Relaxed structures: Nb5Mo4Al

One point defect at a time was put into Nb5Mo4Al: Nb-on-Mo antisite (8-fold site); H interstitial; C interstitial. The perfect cell has 40 atoms. Its lattice was held, and the atoms relaxed.

Nb5Mo4Al (P4/mmm), relaxed in PBEsol:
{"group": "P4/mmm", "cell": {"a": 3.235, "c": 15.637}, "sites": [["Al", "1d", 0.5, 0.5, 0.5], ["Mo", "2h", 0.5, 0.5, 0.1018], ["Mo", "2h", 0.5, 0.5, 0.3059], ["Nb", "1a", 0, 0, 0], ["Nb", "2g", 0, 0, 0.2017], ["Nb", "2g", 0, 0, 0.3995]]}

A neutral Nb-on-Mo antisite (8-fold site) in Nb5Mo4Al (P4/mmm), 40-atom cell, relaxed in r2SCAN:
{"group": "I4mm", "cell": {"a": 6.521, "c": 31.497}, "sites": [["Al", "2a", 0, 0, 0.0001], ["Al", "2a", 0, 0, 0.5001], ["Al", "4b", 0, 0.5, 0.0001], ["Mo", "2a", 0, 0, 0.0966], ["Mo", "2a", 0, 0, 0.1988], ["Mo", "2a", 0, 0, 0.4037], ["Mo", "2a", 0, 0, 0.5966], ["Mo", "2a", 0, 0, 0.6987], ["Mo", "2a", 0, 0, 0.801], ["Mo", "2a", 0, 0, 0.9034], ["Mo", "4b", 0, 0.5, 0.0965], ["Mo", "4b", 0, 0.5, 0.1986], ["Mo", "4b", 0, 0.5, 0.301], ["Mo", "4b", 0, 0.5, 0.4037], ["Nb", "2a", 0, 0, 0.301], ["Nb", "8c", 0.248, 0.248, 0.8515], ["Nb", "8c", 0.2482, 0.2482, 0.7495], ["Nb", "8c", 0.2498, 0.2498, 0.4502], ["Nb", "8c", 0.2498, 0.2498, 0.1488], ["Nb", "8c", 0.2499, 0.2499, 0.0501]]}

A neutral Nb-on-Mo antisite (8-fold site) in Nb5Mo4Al (P4/mmm), 40-atom cell, relaxed in PBEsol:
{"group": "I4mm", "cell": {"a": 6.469, "c": 31.275}, "sites": [["Al", "2a", 0, 0, 0.0001], ["Al", "2a", 0, 0, 0.5001], ["Al", "4b", 0, 0.5, 0.0001], ["Mo", "2a", 0, 0, 0.0969], ["Mo", "2a", 0, 0, 0.1989], ["Mo", "2a", 0, 0, 0.4034], ["Mo", "2a", 0, 0, 0.597], ["Mo", "2a", 0, 0, 0.6989], ["Mo", "2a", 0, 0, 0.8009], ["Mo", "2a", 0, 0, 0.9031], ["Mo", "4b", 0, 0.5, 0.0969], ["Mo", "4b", 0, 0.5, 0.1987], ["Mo", "4b", 0, 0.5, 0.3009], ["Mo", "4b", 0, 0.5, 0.4033], ["Nb", "2a", 0, 0, 0.3009], ["Nb", "8c", 0.2483, 0.2483, 0.8514], ["Nb", "8c", 0.2484, 0.2484, 0.7495], ["Nb", "8c", 0.2498, 0.2498, 0.45], ["Nb", "8c", 0.2499, 0.2499, 0.1489], ["Nb", "8c", 0.2499, 0.2499, 0.0502]]}

A neutral H interstitial in Nb5Mo4Al (P4/mmm), 40-atom cell, relaxed in r2SCAN:
41
Lattice="0 6.5209 0 -6.5209 0 0 3.2604 3.2604 15.7484" pbc="T T T"
Mo -4.873 1.615 1.543
Mo -1.646 1.615 1.587
Mo -4.9 4.876 1.592
Mo -1.649 4.876 1.59
H -5.592 1.615 3.198
Nb -3.265 3.256 3.165
Nb -0.051 3.289 3.167
Nb -3.265 6.495 3.165
Nb -0.051 6.462 3.167
Mo -1.641 1.615 4.83
Mo -4.896 4.876 4.825
Mo -1.642 4.876 4.826
Mo -4.88 1.615 4.875
Nb -3.252 3.249 6.304
Nb 0.002 3.25 6.297
Nb -3.252 6.502 6.304
Nb 0.002 6.502 6.297
Al -4.883 4.876 7.874
Al -1.623 4.876 7.878
Al -4.88 8.136 7.868
Al -1.622 8.136 7.873
Nb -3.252 3.245 9.447
Nb 0.009 3.245 9.441
Nb -3.252 6.507 9.447
Nb 0.009 6.507 9.441
Mo -1.62 4.876 10.907
Mo 1.639 4.876 10.91
Mo -1.62 8.136 10.91
Mo 1.641 8.136 10.914
Nb -3.249 3.246 12.557
Nb 0.01 3.246 12.553
Nb -3.249 6.506 12.557
Nb 0.01 6.505 12.553
Mo -1.619 4.876 14.121
Mo 1.643 4.876 14.123
Mo -1.621 8.136 14.125
Mo 1.64 8.136 14.128
Nb -3.255 6.508 15.733
Nb 0.008 6.508 15.724
Nb -3.255 9.765 15.733
Nb 0.008 9.764 15.724

A neutral H interstitial in Nb5Mo4Al (P4/mmm), 40-atom cell, relaxed in PBEsol:
41
Lattice="0 6.4694 0 -6.4694 0 0 3.2347 3.2347 15.6374" pbc="T T T"
Mo -4.833 1.603 1.527
Mo -1.632 1.603 1.573
Mo -4.861 4.837 1.577
Mo -1.638 4.837 1.573
Nb -3.242 3.229 3.141
Nb -0.053 3.266 3.142
Nb -3.242 6.445 3.141
Nb -0.053 6.409 3.142
H -5.555 1.603 3.172
Mo -4.838 1.603 4.836
Mo -1.627 1.603 4.786
Mo -4.857 4.837 4.782
Mo -1.631 4.837 4.782
Nb 0.002 3.225 6.249
Nb 0.002 6.45 6.249
Nb -3.224 3.225 6.258
Nb -3.224 6.45 6.258
Al -4.845 4.837 7.818
Al -1.608 4.837 7.823
Al -4.841 8.072 7.812
Al -1.608 8.072 7.818
Nb -3.226 3.219 9.383
Nb 0.01 3.219 9.378
Nb -3.226 6.455 9.383
Nb 0.01 6.456 9.378
Mo -1.608 4.837 10.841
Mo 1.627 4.837 10.843
Mo -1.607 8.072 10.843
Mo 1.629 8.072 10.847
Nb -3.224 3.22 12.471
Nb 0.009 3.221 12.466
Nb -3.224 6.454 12.471
Nb 0.009 6.454 12.466
Mo -1.606 4.837 14.025
Mo 1.63 4.837 14.026
Mo -1.609 8.072 14.028
Mo 1.626 8.072 14.031
Nb -3.23 6.456 15.621
Nb 0.009 6.458 15.613
Nb -3.23 9.688 15.621
Nb 0.009 9.686 15.613

A neutral C interstitial in Nb5Mo4Al (P4/mmm), 40-atom cell, relaxed in r2SCAN:
{"group": "I4mm", "cell": {"a": 6.521, "c": 31.497}, "sites": [["Al", "2a", 0, 0, 0.5128], ["Al", "2a", 0, 0, 0.999], ["Al", "4b", 0, 0.5, 0.0022], ["C", "2a", 0, 0, 0.4528], ["Mo", "2a", 0, 0, 0.0999], ["Mo", "2a", 0, 0, 0.2001], ["Mo", "2a", 0, 0, 0.2988], ["Mo", "2a", 0, 0, 0.3904], ["Mo", "2a", 0, 0, 0.6003], ["Mo", "2a", 0, 0, 0.701], ["Mo", "2a", 0, 0, 0.8016], ["Mo", "2a", 0, 0, 0.9046], ["Mo", "4b", 0, 0.5, 0.0994], ["Mo", "4b", 0, 0.5, 0.2004], ["Mo", "4b", 0, 0.5, 0.301], ["Mo", "4b", 0, 0.5, 0.4031], ["Nb", "8c", 0.2387, 0.2387, 0.451], ["Nb", "8c", 0.2442, 0.2442, 0.0536], ["Nb", "8c", 0.2448, 0.2448, 0.8505], ["Nb", "8c", 0.2496, 0.2496, 0.651], ["Nb", "8c", 0.2498, 0.2498, 0.7506]]}

A neutral C interstitial in Nb5Mo4Al (P4/mmm), 40-atom cell, relaxed in PBEsol:
{"group": "I4mm", "cell": {"a": 6.469, "c": 31.275}, "sites": [["Al", "2a", 0, 0, 0.5132], ["Al", "2a", 0, 0, 0.9988], ["Al", "4b", 0, 0.5, 0.0022], ["C", "2a", 0, 0, 0.4529], ["Mo", "2a", 0, 0, 0.1004], ["Mo", "2a", 0, 0, 0.2001], ["Mo", "2a", 0, 0, 0.2985], ["Mo", "2a", 0, 0, 0.3902], ["Mo", "2a", 0, 0, 0.6007], ["Mo", "2a", 0, 0, 0.7011], ["Mo", "2a", 0, 0, 0.8015], ["Mo", "2a", 0, 0, 0.9042], ["Mo", "4b", 0, 0.5, 0.0998], ["Mo", "4b", 0, 0.5, 0.2006], ["Mo", "4b", 0, 0.5, 0.3009], ["Mo", "4b", 0, 0.5, 0.4027], ["Nb", "8c", 0.2384, 0.2384, 0.4508], ["Nb", "8c", 0.2437, 0.2437, 0.0537], ["Nb", "8c", 0.245, 0.245, 0.8504], ["Nb", "8c", 0.2494, 0.2494, 0.6511], ["Nb", "8c", 0.2497, 0.2497, 0.7506]]}
